Orthorhombic MgMn3F8 from first principles

This crystal was built from MgF2 (P42/mnm) by replacing 75% of the Mg by Mn in an ordered pattern.

We optimised the atoms and lattice with plane-wave PBE in VASP, keeping the symmetry. We then ran the hybrid HSE06 (VASP) on the result. For comparison we relaxed it with the machine-learned potential MACE-MPA-0.

Computing times, on virtual CPUs of a shared server
Method | k-points | One run
PBE (VASP) | 6×6×6 | not given
r2SCAN (Quantum ESPRESSO) | 6×6×6 | 8 min on 16 CPUs
HSE06 (VASP) | 3×3×3 | not given
MACE-MPA-0 | n/a | under 1 s on 1 CPU
One run is the wall time to compute the 12-atom cell from scratch, at fixed geometry with those k-points, plus any analysis of its bands, orbitals and charges, which differs between methods.

The HSE06 k-mesh misses a band edge, which was reached by a step of 0.08 eV along the PBE bands. The formation energy's elemental references include antiferromagnetic fcc Mn. Bulk MgMn3F8 was computed with one antiparallel order, which can lower its symmetry. At its relaxed geometry under PBE, the parallel order ends about 35 meV per magnetic atom higher, and no other order was tried.

The crystal is orthorhombic (Immm). Its primitive cell in POSCAR format:
MgMn3F8
1.0
0.001 4.8766 3.2671
4.8766 0.001 -3.2671
-4.8766 -0.001 -3.2671
F Mn Mg
8 3 1
Direct
0.6987 0.6987 0
0.704 0.204 0.5
0.1914 0.2633 0.4547
0.1914 0.7367 0.9281
0.3013 0.3013 0
0.296 0.796 0.5
0.8086 0.2633 0.0719
0.8086 0.7367 0.5453
0.5 0.2494 0.7494
0.5 0.7506 0.2506
0 0 0
0 0.5 0.5

At 0 K, MACE-MPA-0 finds no imaginary vibration at the zone centre.

Band gap (eV): PBE gives 2.28, HSE06 gives 4.93
Formation energy (eV/atom): PBE gives −2.662
Spin moment per atom (μB): PBE gives 0.42, HSE06 gives 0.42
Volume per atom (Å³): PBE gives 12.95, MACE-MPA-0 gives 13.41
Bulk modulus (GPa): MACE-MPA-0 gives 84

In PBE the valence edge is mainly Mn d; the conduction edge is mainly Mn s and F s.